PbGeCl4 (R-3m)

This crystal was derived from PbSnCl4 (R-3m; itself made from PbF2 by substitution) by replacing Sn by Ge.

PBE: plane-wave DFT (Quantum ESPRESSO), gave the structure
G0W0@PBE: many-body GW (ABINIT), at the PBE geometry
PET-OMat-S: machine-learned potential, relaxed for itself

Computing times, on virtual CPUs of a shared server
Method | k-points | One run
PBE (Quantum ESPRESSO) | 6×6×3 | not given
GLLB-SC (GPAW) | 6×6×3 | 1.8 min on 2 CPUs
PBE0@PBE (GPAW) | 3×3×2 | 94 s on 2 CPUs
G0W0@PBE (ABINIT) | 3×3×2 | not given
PET-OMat-S | n/a | under 1 s on 1 CPU
One run is the wall time to compute the 6-atom cell from scratch, at fixed geometry with those k-points, plus any analysis of its bands, orbitals and charges, which differs between methods.

A machine-learned potential finds that this structure, once disturbed, distorts and gains at least 14 meV per atom. The G0W0@PBE k-mesh misses a band edge, which was reached by a step of 0.21 eV along the PBE bands. Spin-orbit coupling is left out of the properties listed below, though the crystal holds Pb. In PBE, the conduction edge lies off the points of symmetry and was only roughly located, which at times puts the electron mass 10% or more off.

The crystal is trigonal (R-3m). Its primitive cell in fractional coordinates:
a, b, c = 4.871, 4.871, 8.294 Å; α, β, γ = 107.08°, 107.08°, 60°
Cl 0.12 0.12 0.3599
Cl 0.3696 0.3696 0.1087
Cl 0.6304 0.6304 0.8913
Cl 0.88 0.88 0.6401
Ge 0 0 0
Pb 0.5 0.5 0.5

Ge has 8 Cl at 2.81 to 2.94 Å; Pb has 8 Cl at 3.02 to 3.05 Å.

Property | Method and value
Band gap (eV) | PBE gives 2.99, G0W0@PBE gives 4.20
Formation energy (eV/atom) | PBE gives −0.922, PET-OMat-S gives −1.067
Volume per atom (Å³) | PBE gives 26.72, PET-OMat-S gives 26.75
Bulk modulus (GPa) | PET-OMat-S gives 40
Harmonic-mean electron mass (m_e) | PBE gives 0.502
Highest TO phonon at Γ (cm⁻¹) | PBE gives 181, PET-OMat-S gives 181

In PBE the gap is indirect; the valence edge is mainly Cl p; the conduction edge is mainly Ge p and Pb p.

At 0 K, PBE finds it unstable, with imaginary vibration at the zone centre (down to 109i cm⁻¹).